Relaxed structures: ScTe

The crystal structure of ScTe was changed from NiAs type to P63/mmc, rocksalt, zinc blende or wurtzite. The composition was held, and the atoms and the lattice relaxed within each structure's symmetry.

ScTe (P63/mmc), started as P63/mmc, relaxed in PBEsol (GPAW):
{"group": "P6_3/mmc", "cell": {"a": 4.054, "c": 13.63}, "sites": [["Sc", "4f", "1/3", "2/3", 0.6189], ["Te", "2a", 0, 0, 0], ["Te", "2c", "1/3", "2/3", 0.25]]}

ScTe (F-43m), unstable to distortion according to a learned potential, relaxed in PBEsol (GPAW):
{"group": "F-43m", "cell": {"a": 6.445}, "sites": [["Sc", "4a", 0, 0, 0], ["Te", "4d", 0.25, 0.25, 0.75]]}

ScTe (P63mc), unstable to distortion according to a learned potential, relaxed in PBEsol (GPAW):
{"group": "P6_3mc", "cell": {"a": 4.141, "c": 8.529}, "sites": [["Sc", "2b", "1/3", "2/3", 0.0239], ["Te", "2b", "1/3", "2/3", 0.3521]]}
